Relaxed structures from a DFT study of Bi on Mo's site in MoS2 (P63/mmc)

They can include metastable forms and reference structures, such as a clean host or a free molecule. Learned potentials proposed many of the starting structures, and made any amorphous part.

A periodic cell (BiMo17S36, charge +1), relaxed in r2SCAN+rVV10:
54
Lattice="9.5196 0 0 4.7598 8.2442 0 0 0 12.4361" pbc="T T T"
S 1.767 0.765 1.478
S 7.744 0.798 1.485
S 4.749 0.913 1.525
S 9.492 3.892 1.486
S 7.978 6.432 1.515
S 11.081 6.411 1.506
S 3.188 3.673 1.564
S 6.356 3.663 1.566
S 4.763 6.444 1.565
Mo 3.235 1.831 3.107
Mo 6.251 1.808 3.111
Bi 9.565 1.861 3.101
Mo 4.777 4.607 3.105
Mo 7.932 4.679 3.105
Mo 11.127 4.653 3.105
Mo 6.451 7.267 3.104
Mo 9.53 7.331 3.105
Mo 12.598 7.253 3.098
S 3.185 3.676 4.647
S 6.357 3.665 4.647
S 4.761 6.445 4.643
S 1.766 0.763 4.729
S 7.747 0.796 4.722
S 4.748 0.91 4.688
S 9.493 3.886 4.723
S 7.978 6.429 4.695
S 11.086 6.411 4.701
S 3.174 1.831 7.774
S 6.345 1.83 7.773
S 9.519 1.83 7.769
S 4.76 4.577 7.772
S 7.933 4.578 7.773
S 11.105 4.577 7.771
S 6.346 7.326 7.774
S 9.519 7.328 7.774
S 12.692 7.328 7.771
Mo 1.59 0.919 9.325
Mo 4.763 0.92 9.326
Mo 7.935 0.919 9.324
Mo 3.176 3.667 9.324
Mo 6.349 3.667 9.325
Mo 9.523 3.667 9.324
Mo 4.763 6.416 9.324
Mo 7.935 6.415 9.324
Mo 11.109 6.415 9.324
S 3.17 1.833 10.878
S 6.347 1.832 10.878
S 9.518 1.832 10.879
S 4.758 4.582 10.876
S 7.931 4.58 10.875
S 11.105 4.581 10.875
S 6.345 7.328 10.875
S 9.519 7.328 10.875
S 12.69 7.329 10.876

A periodic cell (BiMo17S36, charge -1), relaxed in r2SCAN+rVV10:
54
Lattice="9.5196 0 0 4.7598 8.2442 0 0 0 12.4361" pbc="T T T"
S 1.791 0.772 1.471
S 7.766 0.816 1.511
S 4.768 0.915 1.518
S 9.502 3.919 1.472
S 7.975 6.437 1.532
S 11.105 6.424 1.522
S 3.169 3.664 1.567
S 6.367 3.673 1.575
S 4.775 6.422 1.576
Mo 3.253 1.806 3.108
Mo 6.274 1.807 3.108
Bi 9.602 1.886 3.11
Mo 4.76 4.577 3.108
Mo 7.94 4.682 3.109
Mo 11.121 4.663 3.109
Mo 6.436 7.279 3.107
Mo 9.536 7.34 3.108
Mo 12.635 7.277 3.108
S 3.169 3.663 4.649
S 6.366 3.672 4.641
S 4.776 6.421 4.641
S 1.794 0.771 4.744
S 7.767 0.814 4.707
S 4.768 0.914 4.698
S 9.502 3.917 4.747
S 7.975 6.438 4.684
S 11.106 6.423 4.695
S 3.186 1.839 7.772
S 6.357 1.838 7.771
S 9.531 1.838 7.77
S 4.771 4.587 7.769
S 7.943 4.587 7.773
S 11.119 4.587 7.771
S 6.357 7.333 7.774
S 9.532 7.337 7.771
S 12.704 7.335 7.77
Mo 1.602 0.925 9.327
Mo 4.774 0.926 9.327
Mo 7.947 0.925 9.326
Mo 3.189 3.674 9.326
Mo 6.36 3.674 9.326
Mo 9.534 3.675 9.326
Mo 4.774 6.421 9.326
Mo 7.948 6.422 9.326
Mo 11.121 6.422 9.326
S 3.185 1.839 10.882
S 6.357 1.838 10.882
S 9.531 1.839 10.883
S 4.771 4.586 10.883
S 7.942 4.587 10.879
S 11.119 4.588 10.88
S 6.357 7.333 10.88
S 9.533 7.335 10.882
S 12.704 7.335 10.882

A periodic cell (BiMo17S36, charge -1, atomic moments summing to 1.6 μB), relaxed in r2SCAN+rVV10:
54
Lattice="9.5196 0 0 4.7598 8.2442 0 0 0 12.4361" pbc="T T T"
S 1.777 0.776 1.449
S 7.738 0.802 1.457
S 4.754 0.909 1.519
S 9.496 3.9 1.455
S 7.963 6.431 1.533
S 11.091 6.418 1.517
S 3.174 3.668 1.561
S 6.361 3.667 1.569
S 4.767 6.43 1.573
Mo 3.238 1.821 3.105
Mo 6.255 1.806 3.105
Bi 9.562 1.859 3.104
Mo 4.765 4.586 3.105
Mo 11.125 4.647 3.105
Mo 7.938 4.668 3.105
Mo 6.429 7.288 3.106
Mo 9.528 7.335 3.105
Mo 12.616 7.264 3.106
S 3.173 3.667 4.649
S 6.361 3.667 4.64
S 4.767 6.429 4.64
S 4.755 0.908 4.691
S 7.963 6.43 4.678
S 11.092 6.416 4.693
S 1.778 0.775 4.76
S 7.739 0.802 4.753
S 9.496 3.897 4.755
S 3.174 1.833 7.771
S 6.345 1.831 7.769
S 9.519 1.832 7.767
S 4.76 4.58 7.766
S 7.93 4.58 7.771
S 11.106 4.579 7.77
S 6.344 7.326 7.771
S 9.518 7.329 7.769
S 12.693 7.328 7.769
Mo 1.589 0.919 9.324
Mo 4.762 0.919 9.325
Mo 7.935 0.919 9.324
Mo 3.177 3.668 9.324
Mo 6.347 3.667 9.323
Mo 9.522 3.667 9.324
Mo 4.761 6.413 9.325
Mo 7.935 6.415 9.324
Mo 11.109 6.415 9.323
S 3.172 1.833 10.879
S 6.346 1.832 10.88
S 9.519 1.831 10.881
S 4.76 4.58 10.882
S 7.929 4.579 10.877
S 11.107 4.58 10.877
S 6.345 7.326 10.878
S 9.52 7.327 10.879
S 12.692 7.327 10.879

A periodic cell (BiMo17S36, charge -3), relaxed in r2SCAN+rVV10:
54
Lattice="9.5196 0 0 4.7598 8.2442 0 0 0 12.4361" pbc="T T T"
S 1.763 0.792 1.445
S 7.707 0.787 1.411
S 9.502 3.886 1.447
S 4.752 0.902 1.522
S 11.088 6.425 1.531
S 3.139 3.647 1.576
S 6.339 3.66 1.578
S 4.75 6.409 1.585
S 7.934 6.419 1.555
Mo 3.234 1.789 3.117
Mo 6.253 1.803 3.113
Bi 9.483 1.811 3.121
Mo 4.734 4.564 3.116
Mo 7.918 4.64 3.113
Mo 11.094 4.654 3.115
Mo 6.386 7.284 3.118
Mo 9.514 7.331 3.115
Mo 12.622 7.266 3.119
S 6.343 3.659 4.647
S 4.758 0.899 4.708
S 3.138 3.648 4.655
S 4.75 6.406 4.653
S 7.935 6.416 4.675
S 11.086 6.419 4.701
S 1.77 0.788 4.791
S 7.706 0.783 4.824
S 9.5 3.886 4.784
S 3.177 1.833 7.773
S 6.346 1.831 7.771
S 9.52 1.836 7.769
S 4.762 4.584 7.764
S 7.931 4.58 7.775
S 11.108 4.581 7.773
S 6.342 7.325 7.774
S 9.52 7.332 7.769
S 12.696 7.332 7.768
Mo 1.589 0.918 9.328
Mo 4.765 0.919 9.332
Mo 7.938 0.92 9.329
Mo 3.182 3.669 9.33
Mo 6.344 3.665 9.328
Mo 9.522 3.668 9.332
Mo 4.76 6.412 9.332
Mo 7.936 6.417 9.33
Mo 11.111 6.417 9.327
S 3.173 1.833 10.888
S 6.35 1.832 10.891
S 9.522 1.831 10.891
S 4.764 4.58 10.896
S 7.927 4.579 10.885
S 11.11 4.583 10.885
S 6.344 7.328 10.886
S 9.522 7.327 10.89
S 12.693 7.329 10.887

A periodic cell (BiMo17S36, charge -2, atomic moments summing to 0.7 μB), relaxed in r2SCAN+rVV10:
54
Lattice="9.5196 0 0 4.7598 8.2442 0 0 0 12.4361" pbc="T T T"
S 1.786 0.789 1.458
S 7.742 0.802 1.454
S 4.77 0.915 1.519
S 9.512 3.91 1.451
S 7.962 6.43 1.543
S 11.103 6.428 1.526
S 3.162 3.661 1.57
S 6.359 3.672 1.573
S 4.77 6.422 1.577
Mo 3.251 1.802 3.11
Mo 6.275 1.815 3.109
Bi 9.54 1.861 3.114
Mo 4.754 4.577 3.109
Mo 7.935 4.662 3.109
Mo 11.113 4.662 3.11
Mo 6.42 7.289 3.11
Mo 9.533 7.34 3.109
Mo 12.637 7.277 3.111
S 3.162 3.661 4.649
S 6.36 3.672 4.644
S 4.771 6.42 4.644
S 4.772 0.913 4.699
S 7.963 6.43 4.675
S 11.103 6.426 4.693
S 1.789 0.786 4.763
S 7.743 0.799 4.768
S 9.511 3.911 4.772
S 3.188 1.84 7.77
S 6.359 1.839 7.77
S 9.533 1.841 7.767
S 4.772 4.589 7.765
S 7.944 4.588 7.771
S 11.12 4.588 7.77
S 6.357 7.333 7.771
S 9.532 7.338 7.768
S 12.706 7.336 7.768
Mo 1.603 0.926 9.325
Mo 4.776 0.927 9.327
Mo 7.949 0.927 9.326
Mo 3.191 3.675 9.326
Mo 6.36 3.674 9.325
Mo 9.535 3.676 9.326
Mo 4.774 6.421 9.327
Mo 7.948 6.423 9.326
Mo 11.123 6.423 9.325
S 3.186 1.839 10.883
S 6.36 1.839 10.884
S 9.533 1.839 10.884
S 4.773 4.587 10.886
S 7.942 4.587 10.88
S 11.121 4.589 10.881
S 6.358 7.335 10.881
S 9.534 7.335 10.884
S 12.705 7.336 10.882

A periodic cell (BiMo17S36, atomic moments summing to 0.9 μB), relaxed in r2SCAN+rVV10:
54
Lattice="9.5196 0 0 4.7598 8.2442 0 0 0 12.4361" pbc="T T T"
S 1.759 0.772 1.482
S 7.749 0.807 1.502
S 4.745 0.909 1.518
S 9.485 3.888 1.486
S 7.964 6.431 1.52
S 11.081 6.412 1.514
S 3.168 3.666 1.563
S 6.352 3.664 1.569
S 4.758 6.43 1.571
Mo 3.233 1.817 3.106
Mo 6.248 1.801 3.106
Bi 9.571 1.869 3.118
Mo 4.759 4.585 3.105
Mo 11.117 4.65 3.106
Mo 7.925 4.679 3.105
Mo 6.434 7.273 3.105
Mo 9.52 7.331 3.104
Mo 12.602 7.261 3.104
S 3.169 3.667 4.648
S 6.352 3.664 4.641
S 4.758 6.429 4.639
S 1.767 0.766 4.735
S 7.743 0.802 4.715
S 4.746 0.907 4.692
S 9.485 3.895 4.733
S 7.965 6.43 4.689
S 11.082 6.412 4.696
S 3.174 1.83 7.771
S 6.345 1.83 7.769
S 9.519 1.83 7.767
S 4.759 4.578 7.769
S 7.931 4.578 7.771
S 11.106 4.578 7.769
S 6.345 7.325 7.772
S 9.52 7.328 7.77
S 12.692 7.326 7.769
Mo 1.589 0.917 9.324
Mo 4.763 0.918 9.324
Mo 7.935 0.917 9.323
Mo 3.176 3.666 9.324
Mo 6.348 3.665 9.324
Mo 9.522 3.666 9.323
Mo 4.762 6.413 9.324
Mo 7.936 6.414 9.324
Mo 11.109 6.414 9.323
S 3.172 1.831 10.878
S 6.346 1.83 10.878
S 9.518 1.831 10.879
S 4.759 4.579 10.879
S 7.931 4.579 10.875
S 11.106 4.579 10.876
S 6.345 7.326 10.877
S 9.52 7.327 10.877
S 12.691 7.327 10.878

A periodic cell (BiMo17S36, atomic moments summing to 2.4 μB), relaxed in r2SCAN+rVV10:
54
Lattice="9.5196 0 0 4.7598 8.2442 0 0 0 12.4361" pbc="T T T"
S 1.784 0.795 1.46
S 7.737 0.803 1.45
S 4.767 0.901 1.511
S 9.514 3.901 1.461
S 7.959 6.432 1.514
S 11.093 6.434 1.513
S 3.158 3.658 1.57
S 6.359 3.667 1.568
S 4.765 6.421 1.568
Mo 3.262 1.791 3.106
Mo 6.258 1.802 3.106
Bi 9.523 1.837 3.105
Mo 4.759 4.579 3.106
Mo 7.919 4.679 3.105
Mo 11.113 4.681 3.105
Mo 6.42 7.266 3.106
Mo 9.528 7.338 3.106
Mo 12.623 7.267 3.106
S 3.157 3.658 4.641
S 6.36 3.666 4.642
S 4.765 6.42 4.644
S 4.769 0.899 4.701
S 9.514 3.899 4.749
S 7.959 6.43 4.697
S 11.093 6.432 4.698
S 1.785 0.794 4.751
S 7.738 0.802 4.76
S 3.174 1.833 7.772
S 6.345 1.832 7.771
S 9.52 1.832 7.768
S 4.759 4.58 7.767
S 7.931 4.58 7.771
S 11.107 4.58 7.77
S 6.344 7.327 7.772
S 9.519 7.33 7.771
S 12.694 7.328 7.77
Mo 1.59 0.919 9.324
Mo 4.763 0.92 9.325
Mo 7.937 0.92 9.324
Mo 3.178 3.668 9.324
Mo 6.348 3.668 9.323
Mo 9.523 3.667 9.323
Mo 4.763 6.413 9.324
Mo 7.936 6.415 9.324
Mo 11.11 6.416 9.323
S 3.173 1.833 10.878
S 6.347 1.833 10.877
S 9.52 1.832 10.88
S 4.759 4.58 10.88
S 7.931 4.58 10.875
S 11.108 4.581 10.876
S 6.345 7.327 10.876
S 9.52 7.327 10.876
S 12.693 7.327 10.876

A periodic cell (BiMo37S76, charge +1), relaxed in r2SCAN+rVV10:
114
Lattice="-11.1062 -8.2442 0 1.5866 -13.7404 0 -3.1732 -5.4962 12.4361" pbc="T T T"
S -9.544 -18.046 1.502
S -4.785 -15.596 1.549
S -1.675 -15.634 1.526
S -7.92 -15.491 1.537
S -0.233 -12.958 1.511
S -3.26 -12.854 1.538
S -9.525 -12.786 1.543
S -6.342 -12.832 1.54
S -7.84 -10.147 1.535
S -4.719 -10.08 1.549
S -9.287 -7.485 1.502
S -6.257 -7.354 1.544
S -3.141 -7.328 1.546
S -0.02 -7.211 1.544
S -4.772 -4.604 1.549
S -1.595 -4.543 1.548
S -6.351 -18.326 1.566
S -1.562 -10.09 1.582
S -11.113 -10.033 1.575
Mo -6.222 -20.18 3.108
Bi -9.476 -20.122 3.108
Mo -4.773 -17.423 3.108
Mo -7.9 -17.287 3.108
Mo -3.219 -14.682 3.108
Mo -0.137 -14.744 3.098
Mo -9.52 -14.592 3.108
Mo -6.347 -14.634 3.11
Mo -1.724 -11.961 3.116
Mo -11.11 -11.87 3.107
Mo -7.906 -11.932 3.106
Mo -4.783 -11.914 3.11
Mo -9.378 -9.243 3.102
Mo -6.294 -9.185 3.109
Mo -3.138 -9.158 3.111
Mo -0.008 -8.999 3.114
Mo -4.713 -6.429 3.109
Mo -1.597 -6.356 3.109
Mo -3.204 -3.678 3.107
S -1.56 -10.09 4.642
S -11.114 -10.033 4.633
S -7.7 -21.229 4.71
S -6.353 -18.325 4.651
S -3.184 -18.342 4.667
S -9.542 -18.048 4.718
S -4.784 -15.596 4.668
S -1.672 -15.633 4.686
S -11.127 -15.453 4.676
S -7.92 -15.489 4.68
S -0.232 -12.963 4.705
S -3.262 -12.856 4.682
S -9.524 -12.782 4.67
S -6.345 -12.831 4.677
S -7.843 -10.145 4.677
S -4.723 -10.078 4.67
S -6.261 -7.352 4.673
S -3.142 -7.326 4.674
S -1.595 -4.538 4.666
S -11.107 -22.906 7.773
S -9.519 -20.154 7.763
S -6.342 -20.151 7.769
S -11.106 -17.4 7.77
S -7.931 -17.401 7.769
S -4.757 -17.405 7.774
S -1.586 -17.406 7.78
S -12.693 -14.652 7.776
S -9.518 -14.654 7.773
S -6.343 -14.655 7.774
S -3.172 -14.656 7.776
S -11.107 -11.909 7.775
S -7.931 -11.909 7.774
S -4.758 -11.907 7.773
S -1.589 -11.907 7.771
S -9.518 -9.165 7.771
S -6.345 -9.159 7.771
S -3.171 -9.159 7.773
S -4.759 -6.409 7.775
Mo -9.519 -23.817 9.328
Mo -11.106 -21.069 9.321
Mo -7.933 -21.07 9.321
Mo -12.692 -18.32 9.326
Mo -9.52 -18.32 9.319
Mo -6.347 -18.32 9.324
Mo -3.175 -18.321 9.333
Mo -11.105 -15.572 9.326
Mo -7.932 -15.571 9.326
Mo -4.759 -15.573 9.328
Mo -1.587 -15.573 9.332
Mo -12.691 -12.824 9.334
Mo -9.518 -12.824 9.328
Mo -6.344 -12.824 9.328
Mo -3.173 -12.823 9.328
Mo -7.931 -10.077 9.327
Mo -4.759 -10.075 9.326
Mo -6.346 -7.328 9.326
Mo -3.172 -7.328 9.328
S -11.103 -22.896 10.881
S -7.932 -22.898 10.879
S -12.69 -20.152 10.879
S -9.519 -20.152 10.873
S -6.348 -20.152 10.877
S -11.103 -17.405 10.877
S -7.935 -17.404 10.877
S -4.764 -17.403 10.883
S -1.587 -17.403 10.891
S -12.689 -14.658 10.884
S -9.518 -14.656 10.881
S -6.344 -14.655 10.882
S -3.175 -14.652 10.884
S -11.102 -11.907 10.884
S -7.93 -11.906 10.881
S -4.759 -11.906 10.882
S -6.346 -9.159 10.88
S -3.172 -9.158 10.88
S -4.762 -6.415 10.884

A periodic cell (BiMo37S76, charge -1), relaxed in r2SCAN+rVV10:
114
Lattice="-11.1062 -8.2442 0 1.5866 -13.7404 0 -3.1732 -5.4962 12.4361" pbc="T T T"
S -9.534 -18.041 1.5
S -4.79 -15.602 1.549
S -1.669 -15.638 1.538
S -7.922 -15.483 1.539
S -0.226 -12.956 1.518
S -3.259 -12.863 1.54
S -9.524 -12.782 1.548
S -6.345 -12.829 1.538
S -7.853 -10.136 1.541
S -4.722 -10.091 1.549
S -9.282 -7.478 1.504
S -6.253 -7.363 1.54
S -3.138 -7.332 1.55
S -0.017 -7.221 1.543
S -1.603 -4.545 1.55
S -6.368 -18.335 1.575
S -1.563 -10.088 1.578
S -11.114 -10.049 1.578
S -4.781 -4.611 1.551
Mo -6.215 -20.201 3.109
Bi -9.489 -20.129 3.11
Mo -4.782 -17.427 3.109
Mo -7.912 -17.273 3.109
Mo -3.227 -14.69 3.109
Mo -0.115 -14.737 3.109
Mo -9.522 -14.59 3.109
Mo -6.346 -14.631 3.109
Mo -1.71 -11.961 3.109
Mo -11.117 -11.88 3.109
Mo -7.902 -11.925 3.109
Mo -4.785 -11.924 3.109
Mo -9.411 -9.25 3.109
Mo -6.29 -9.188 3.109
Mo -3.146 -9.166 3.109
Mo -0.025 -9.014 3.109
Mo -4.716 -6.44 3.109
Mo -1.587 -6.357 3.109
Mo -3.217 -3.687 3.109
S -6.368 -18.335 4.643
S -1.563 -10.088 4.64
S -11.114 -10.049 4.64
S -7.696 -21.219 4.715
S -3.195 -18.351 4.667
S -9.534 -18.04 4.719
S -4.79 -15.602 4.668
S -1.669 -15.638 4.679
S -11.123 -15.465 4.675
S -7.922 -15.483 4.678
S -0.226 -12.957 4.7
S -3.259 -12.863 4.677
S -9.524 -12.783 4.669
S -6.345 -12.829 4.679
S -7.853 -10.137 4.677
S -4.722 -10.091 4.669
S -6.253 -7.364 4.678
S -3.138 -7.332 4.668
S -1.603 -4.545 4.668
S -11.108 -22.904 7.771
S -9.518 -20.152 7.761
S -6.341 -20.151 7.768
S -11.108 -17.4 7.767
S -7.929 -17.4 7.767
S -4.756 -17.404 7.773
S -1.585 -17.404 7.779
S -12.692 -14.652 7.775
S -9.519 -14.654 7.771
S -6.343 -14.655 7.772
S -3.171 -14.656 7.773
S -11.107 -11.908 7.774
S -7.932 -11.909 7.771
S -4.76 -11.907 7.771
S -1.589 -11.906 7.768
S -9.518 -9.163 7.768
S -6.345 -9.159 7.769
S -3.172 -9.158 7.77
S -4.757 -6.409 7.775
Mo -9.519 -23.816 9.327
Mo -11.106 -21.068 9.321
Mo -7.931 -21.069 9.32
Mo -12.693 -18.32 9.325
Mo -9.519 -18.319 9.319
Mo -6.345 -18.32 9.325
Mo -3.173 -18.321 9.334
Mo -11.105 -15.572 9.327
Mo -7.932 -15.571 9.327
Mo -4.759 -15.572 9.328
Mo -1.587 -15.572 9.333
Mo -12.691 -12.824 9.335
Mo -9.518 -12.824 9.329
Mo -6.345 -12.824 9.328
Mo -3.174 -12.823 9.327
Mo -7.932 -10.077 9.326
Mo -4.76 -10.076 9.326
Mo -6.345 -7.329 9.327
Mo -3.172 -7.329 9.329
S -11.102 -22.895 10.883
S -7.931 -22.898 10.881
S -12.69 -20.151 10.881
S -9.517 -20.151 10.874
S -6.347 -20.152 10.881
S -11.104 -17.406 10.879
S -7.934 -17.404 10.879
S -4.763 -17.403 10.886
S -1.586 -17.403 10.894
S -12.69 -14.659 10.887
S -9.517 -14.656 10.884
S -6.345 -14.655 10.885
S -3.174 -14.652 10.886
S -11.101 -11.905 10.887
S -7.931 -11.907 10.884
S -4.759 -11.906 10.883
S -6.346 -9.16 10.883
S -3.172 -9.16 10.884
S -4.76 -6.415 10.887

A periodic cell (BiMo37S76, charge -3), relaxed in r2SCAN+rVV10:
114
Lattice="-11.1062 -8.2442 0 1.5866 -13.7404 0 -3.1732 -5.4962 12.4361" pbc="T T T"
S -9.523 -18.05 1.446
S -0.242 -12.964 1.438
S -9.282 -7.464 1.444
S -4.793 -15.6 1.55
S -1.653 -15.619 1.547
S -7.934 -15.498 1.543
S -3.238 -12.857 1.545
S -9.525 -12.783 1.548
S -6.348 -12.828 1.543
S -7.875 -10.116 1.545
S -4.728 -10.093 1.55
S -6.275 -7.361 1.544
S -0.011 -7.246 1.544
S -6.374 -18.339 1.578
S -1.562 -10.086 1.578
S -11.111 -10.049 1.578
S -3.145 -7.332 1.553
S -4.783 -4.605 1.553
S -1.602 -4.551 1.553
Bi -9.527 -20.162 3.113
Mo -6.236 -20.191 3.11
Mo -4.784 -17.424 3.109
Mo -7.913 -17.292 3.109
Mo -3.224 -14.685 3.11
Mo -0.088 -14.73 3.111
Mo -9.526 -14.597 3.109
Mo -6.354 -14.635 3.109
Mo -11.115 -11.884 3.11
Mo -7.909 -11.916 3.109
Mo -4.778 -11.925 3.109
Mo -1.695 -11.946 3.11
Mo -9.437 -9.236 3.11
Mo -6.298 -9.186 3.109
Mo -3.15 -9.167 3.109
Mo -0.024 -9.04 3.109
Mo -4.728 -6.438 3.109
Mo -1.583 -6.368 3.109
Mo -3.214 -3.68 3.109
S -6.373 -18.338 4.641
S -11.111 -10.05 4.642
S -1.562 -10.086 4.64
S -3.196 -18.346 4.665
S -4.793 -15.599 4.669
S -1.654 -15.62 4.673
S -11.117 -15.49 4.674
S -7.934 -15.498 4.675
S -3.239 -12.857 4.673
S -9.524 -12.784 4.67
S -6.348 -12.828 4.675
S -7.874 -10.117 4.674
S -4.727 -10.092 4.669
S -6.274 -7.362 4.675
S -3.145 -7.332 4.665
S -1.602 -4.551 4.666
S -7.695 -21.205 4.777
S -9.523 -18.047 4.774
S -0.244 -12.964 4.783
S -11.102 -22.903 7.768
S -9.514 -20.15 7.76
S -6.338 -20.145 7.769
S -11.106 -17.4 7.768
S -7.925 -17.402 7.768
S -4.752 -17.403 7.771
S -1.582 -17.404 7.776
S -12.69 -14.652 7.772
S -9.518 -14.654 7.767
S -6.341 -14.655 7.77
S -3.167 -14.656 7.769
S -11.103 -11.909 7.769
S -7.93 -11.908 7.77
S -4.756 -11.906 7.769
S -1.584 -11.905 7.766
S -9.515 -9.161 7.766
S -6.342 -9.157 7.768
S -3.17 -9.157 7.767
S -4.756 -6.408 7.772
Mo -9.514 -23.816 9.325
Mo -11.102 -21.067 9.32
Mo -7.928 -21.068 9.32
Mo -12.691 -18.321 9.327
Mo -9.517 -18.319 9.32
Mo -6.34 -18.317 9.331
Mo -3.169 -18.32 9.334
Mo -11.103 -15.571 9.327
Mo -7.93 -15.57 9.324
Mo -4.756 -15.57 9.326
Mo -1.582 -15.571 9.331
Mo -12.688 -12.824 9.333
Mo -9.516 -12.824 9.329
Mo -6.342 -12.824 9.327
Mo -3.168 -12.823 9.325
Mo -7.93 -10.075 9.325
Mo -4.755 -10.075 9.327
Mo -6.342 -7.327 9.328
Mo -3.17 -7.328 9.326
S -11.098 -22.895 10.882
S -7.928 -22.896 10.884
S -12.687 -20.153 10.884
S -9.514 -20.15 10.876
S -6.344 -20.151 10.884
S -11.102 -17.405 10.881
S -7.932 -17.402 10.881
S -4.756 -17.399 10.888
S -1.581 -17.401 10.893
S -12.689 -14.658 10.885
S -9.515 -14.656 10.886
S -6.343 -14.654 10.886
S -3.169 -14.652 10.885
S -11.099 -11.903 10.886
S -7.928 -11.906 10.883
S -4.755 -11.907 10.883
S -6.343 -9.159 10.883
S -3.169 -9.159 10.886
S -4.755 -6.413 10.888

A periodic cell (BiMo37S76, charge -2, atomic moments summing to 0.7 μB), relaxed in r2SCAN+rVV10:
114
Lattice="-11.1062 -8.2442 0 1.5866 -13.7404 0 -3.1732 -5.4962 12.4361" pbc="T T T"
S -9.531 -18.047 1.472
S -1.668 -15.633 1.542
S -7.934 -15.491 1.542
S -0.241 -12.966 1.479
S -3.254 -12.863 1.542
S -9.531 -12.785 1.548
S -6.353 -12.83 1.541
S -7.871 -10.127 1.542
S -4.731 -10.095 1.549
S -9.291 -7.47 1.478
S -6.269 -7.366 1.542
S -0.019 -7.239 1.543
S -6.378 -18.341 1.578
S -4.797 -15.604 1.55
S -11.12 -10.052 1.578
S -1.569 -10.091 1.578
S -3.147 -7.336 1.551
S -4.788 -4.612 1.552
S -1.608 -4.552 1.552
Mo -6.231 -20.202 3.11
Bi -9.525 -20.145 3.113
Mo -4.789 -17.43 3.109
Mo -7.919 -17.284 3.109
Mo -3.231 -14.691 3.109
Mo -0.108 -14.74 3.11
Mo -9.53 -14.596 3.109
Mo -6.356 -14.635 3.109
Mo -1.71 -11.955 3.109
Mo -11.123 -11.885 3.11
Mo -7.912 -11.922 3.109
Mo -4.788 -11.928 3.109
Mo -9.432 -9.245 3.11
Mo -6.301 -9.19 3.109
Mo -3.154 -9.17 3.109
Mo -0.032 -9.033 3.109
Mo -4.727 -6.443 3.109
Mo -1.59 -6.367 3.109
Mo -3.222 -3.688 3.109
S -6.377 -18.341 4.641
S -11.12 -10.053 4.642
S -1.57 -10.092 4.641
S -7.702 -21.212 4.743
S -3.201 -18.353 4.666
S -9.531 -18.044 4.749
S -4.798 -15.604 4.668
S -1.668 -15.634 4.677
S -11.125 -15.483 4.675
S -7.934 -15.491 4.676
S -0.243 -12.968 4.742
S -3.255 -12.863 4.676
S -9.531 -12.786 4.67
S -6.353 -12.83 4.677
S -7.87 -10.128 4.676
S -4.731 -10.095 4.669
S -6.269 -7.367 4.676
S -3.147 -7.336 4.667
S -1.608 -4.553 4.667
S -11.107 -22.904 7.771
S -9.518 -20.152 7.762
S -6.341 -20.149 7.769
S -11.109 -17.401 7.769
S -7.929 -17.402 7.768
S -4.756 -17.404 7.772
S -1.585 -17.404 7.778
S -12.693 -14.653 7.774
S -9.52 -14.654 7.77
S -6.344 -14.655 7.771
S -3.171 -14.656 7.772
S -11.107 -11.909 7.772
S -7.933 -11.909 7.772
S -4.759 -11.907 7.771
S -1.588 -11.906 7.769
S -9.519 -9.163 7.768
S -6.345 -9.159 7.769
S -3.173 -9.158 7.769
S -4.758 -6.409 7.774
Mo -9.518 -23.817 9.328
Mo -11.106 -21.068 9.322
Mo -7.931 -21.069 9.321
Mo -12.694 -18.32 9.327
Mo -9.519 -18.32 9.32
Mo -6.345 -18.32 9.328
Mo -3.173 -18.321 9.334
Mo -11.106 -15.572 9.328
Mo -7.932 -15.571 9.326
Mo -4.759 -15.572 9.327
Mo -1.586 -15.572 9.333
Mo -12.692 -12.824 9.334
Mo -9.519 -12.825 9.329
Mo -6.345 -12.825 9.328
Mo -3.173 -12.824 9.327
Mo -7.933 -10.076 9.326
Mo -4.759 -10.076 9.327
Mo -6.346 -7.328 9.328
Mo -3.173 -7.329 9.328
S -11.102 -22.896 10.884
S -7.931 -22.898 10.883
S -12.69 -20.152 10.883
S -9.517 -20.151 10.877
S -6.347 -20.152 10.883
S -11.104 -17.406 10.881
S -7.934 -17.404 10.881
S -4.761 -17.402 10.887
S -1.585 -17.403 10.893
S -12.691 -14.659 10.887
S -9.518 -14.656 10.885
S -6.346 -14.656 10.886
S -3.174 -14.653 10.886
S -11.102 -11.905 10.887
S -7.931 -11.907 10.884
S -4.759 -11.907 10.884
S -6.346 -9.16 10.884
S -3.172 -9.16 10.886
S -4.759 -6.415 10.887
